Relaxed structures: Fe2AsI

The amount of Sn in Fe2AsI was varied, by putting it in place of one As atom in cells of 32 and 16 atoms. In each cell the atoms and the lattice relaxed.

Sn substituting for As in Fe2AsI (P4mm), 12.5% Sn, spin-polarized, relaxed in rev-vdW-DF2 (VASP):
{"group": "I4mm", "cell": {"a": 10.142, "c": 12.401}, "sites": [["As", "2a", 0, 0, 0.8628], ["As", "4b", 0, 0.5, 0.3614], ["As", "8c", 0.2493, 0.2493, 0.3628], ["Fe", "8c", 0.1255, 0.1255, 0.9927], ["Fe", "8c", 0.1259, 0.1259, 0.496], ["Fe", "16e", 0.1239, 0.3752, 0.4926], ["I", "8d", 0, 0.2498, 0.1519], ["I", "8d", 0, 0.2508, 0.6546], ["Sn", "2a", 0, 0, 0.3413]]}

Sn substituting for As in Fe2AsI (P4mm), 25% Sn, spin-polarized, relaxed in rev-vdW-DF2 (VASP):
{"group": "I4mm", "cell": {"a": 7.168, "c": 12.561}, "sites": [["As", "2a", 0, 0, 0.8652], ["As", "4b", 0, 0.5, 0.3652], ["Fe", "8d", 0, 0.2497, 0.4943], ["Fe", "8d", 0, 0.2499, 0.9943], ["I", "8c", 0.2497, 0.2497, 0.6524], ["Sn", "2a", 0, 0, 0.3402]]}
